Relaxed structures: MgZn5O6

One point defect at a time was put into MgZn5O6: O vacancy (site 4 of 4); Zn vacancy (site 1 of 3); Zn vacancy (site 2 of 3). The perfect cell has 24 atoms. Its lattice was held, and the atoms relaxed.

A neutral O vacancy (site 4 of 4) in MgZn5O6 (R3), 24-atom cell, relaxed in PBEsol (VASP):
23
Lattice="-5.6157 0 0 2.8079 -4.8634 0 0 3.2422 10.4191" pbc="T T T"
Zn -1.95 -3.377 0.07
Zn 0.859 -1.486 0.07
Zn -1.716 -0.001 0.07
O 0 -3.242 0.605
O -2.808 -1.621 0.608
Zn 0 0 2.333
Mg 0 -3.242 2.593
Zn -2.808 -1.621 2.613
O -1.89 -3.286 3.181
O 0.907 -1.583 3.181
O -1.825 0.006 3.181
Zn 0.921 -1.595 5.179
Zn -1.841 -0.001 5.179
Zn -4.695 1.595 5.179
O -2.808 -1.621 5.804
O -2.808 1.621 5.837
O 0 0 5.903
Mg -2.808 -1.621 7.787
Zn 0 0 7.915
Zn -2.808 1.621 7.866
O 0.968 -1.629 8.497
O -1.895 -0.024 8.497
O -4.689 1.653 8.497

A neutral Zn vacancy (site 1 of 3) in MgZn5O6 (R3), 24-atom cell, spin-polarized, relaxed in PBEsol (VASP):
23
Lattice="-5.6157 0 0 2.8079 -4.8634 0 0 3.2422 10.4191" pbc="T T T"
O 0 -3.242 0.637
O -2.808 -1.621 0.666
O 0 0 0.654
Mg 0 -3.242 2.61
Zn -2.808 -1.621 2.633
Zn 0 0 2.631
O -1.863 -3.237 3.227
O 0.936 -1.632 3.227
O -1.881 0.005 3.227
Zn 0.928 -1.599 5.222
Zn -1.849 -0.004 5.222
Zn -4.695 1.603 5.222
O 0 0 5.672
O -2.808 -1.621 5.794
O -2.808 1.621 5.816
Mg -2.808 -1.621 7.764
Zn -2.808 1.621 7.818
O 1.031 -1.81 8.498
O -2.083 0.012 8.498
O -4.564 1.798 8.498
Zn 0.922 -1.611 10.384
Zn -1.856 0.007 10.384
Zn 0.934 1.604 10.384

A neutral Zn vacancy (site 2 of 3) in MgZn5O6 (R3), 24-atom cell, spin-polarized, relaxed in PBEsol (VASP):
23
Lattice="-5.6157 0 0 2.8079 -4.8634 0 0 3.2422 10.4191" pbc="T T T"
O -0.116 -3.009 0.69
O -2.932 -1.829 0.703
O -5.349 0.011 0.665
Mg 0.015 -3.242 2.617
Zn -2.807 -1.629 2.611
Zn 0.015 -0.018 2.576
O -1.851 -0.016 3.212
O -1.868 -3.255 3.252
O 0.945 -1.621 3.291
Zn -1.89 -3.242 5.206
Zn -1.867 -0.02 5.184
Zn 0.946 -1.611 5.267
O -2.784 -1.619 5.85
O -0.019 0.018 5.841
O -2.818 1.593 5.802
Mg -2.825 -1.617 7.842
Zn -2.818 1.63 7.818
Zn -0.013 -0.012 7.854
O 0.906 -1.626 8.197
O -1.894 0.011 8.429
O -4.693 1.619 8.42
Zn -1.849 0.03 10.391
Zn -4.669 1.613 10.38
